Relaxed structures: Hf5CN4

In Hf5CN4, every Hf atom was replaced by Ti or Zr. Each began in the structure of Hf5CN4, and the atoms and the lattice relaxed within its symmetry.

Hf5CN4 (I4/m), relaxed in r2SCAN (VASP):
{"group": "I4/m", "cell": {"a": 7.181, "c": 4.527}, "sites": [["C", "2b", 0, 0, 0.5], ["Hf", "2a", 0, 0, 0], ["Hf", "8h", 0.0979, 0.7031, 0.5], ["N", "8h", 0.1002, 0.6993, 0]]}

Hf5CN4 (I4/m), relaxed in LDA (SIESTA):
{"group": "I4/m", "cell": {"a": 7.107, "c": 4.482}, "sites": [["C", "2b", 0, 0, 0.5], ["Hf", "2a", 0, 0, 0], ["Hf", "8h", 0.0984, 0.7021, 0.5], ["N", "8h", 0.1004, 0.6997, 0]]}

Ti5CN4 (I4/m), relaxed in r2SCAN (VASP):
{"group": "I4/m", "cell": {"a": 6.738, "c": 4.25}, "sites": [["C", "2b", 0, 0, 0.5], ["N", "8h", 0.1005, 0.6997, 0], ["Ti", "2a", 0, 0, 0], ["Ti", "8h", 0.0964, 0.7033, 0.5]]}

Ti5CN4 (I4/m), relaxed in PBEsol (Quantum ESPRESSO):
{"group": "I4/m", "cell": {"a": 6.68, "c": 4.215}, "sites": [["C", "2b", 0, 0, 0.5], ["N", "8h", 0.1006, 0.6998, 0], ["Ti", "2a", 0, 0, 0], ["Ti", "8h", 0.0976, 0.702, 0.5]]}

Ti5CN4 (I4/m), relaxed in LDA (SIESTA):
{"group": "I4/m", "cell": {"a": 6.648, "c": 4.195}, "sites": [["C", "2b", 0, 0, 0.5], ["N", "8h", 0.1006, 0.6999, 0], ["Ti", "2a", 0, 0, 0], ["Ti", "8h", 0.0975, 0.7019, 0.5]]}

Zr5CN4 (I4/m), relaxed in r2SCAN (VASP) (doubtful):
{"group": "I4/m", "cell": {"a": 7.301, "c": 4.605}, "sites": [["C", "2b", 0, 0, 0.5], ["N", "8h", 0.1006, 0.6997, 0], ["Zr", "2a", 0, 0, 0], ["Zr", "8h", 0.0981, 0.7025, 0.5]]}

Zr5CN4 (I4/m), relaxed in PBEsol (Quantum ESPRESSO):
{"group": "I4/m", "cell": {"a": 7.245, "c": 4.57}, "sites": [["C", "2b", 0, 0, 0.5], ["N", "8h", 0.1008, 0.7, 0], ["Zr", "2a", 0, 0, 0], ["Zr", "8h", 0.0988, 0.7015, 0.5]]}

Zr5CN4 (I4/m), relaxed in LDA (SIESTA):
{"group": "I4/m", "cell": {"a": 7.214, "c": 4.55}, "sites": [["C", "2b", 0, 0, 0.5], ["N", "8h", 0.1008, 0.7, 0], ["Zr", "2a", 0, 0, 0], ["Zr", "8h", 0.0987, 0.7015, 0.5]]}

Ti5CN4 (I4/m), held on the lattice of Hf5CN4, relaxed in r2SCAN (VASP):
{"group": "I4/m", "cell": {"a": 7.181, "c": 4.527}, "sites": [["C", "2b", 0, 0, 0.5], ["N", "8h", 0.0986, 0.697, 0], ["Ti", "2a", 0, 0, 0], ["Ti", "8h", 0.0816, 0.7076, 0.5]]}

Ti5CN4 (I4/m), held on the lattice of Hf5CN4, relaxed in PBEsol (Quantum ESPRESSO):
{"group": "I4/m", "cell": {"a": 7.154, "c": 4.512}, "sites": [["C", "2b", 0, 0, 0.5], ["N", "8h", 0.097, 0.6966, 0], ["Ti", "2a", 0, 0, 0], ["Ti", "8h", 0.0811, 0.7047, 0.5]]}

Ti5CN4 (I4/m), held on the lattice of Hf5CN4, relaxed in LDA (SIESTA):
{"group": "I4/m", "cell": {"a": 7.107, "c": 4.482}, "sites": [["C", "2b", 0, 0, 0.5], ["N", "8h", 0.0993, 0.6981, 0], ["Ti", "2a", 0, 0, 0], ["Ti", "8h", 0.0873, 0.7051, 0.5]]}
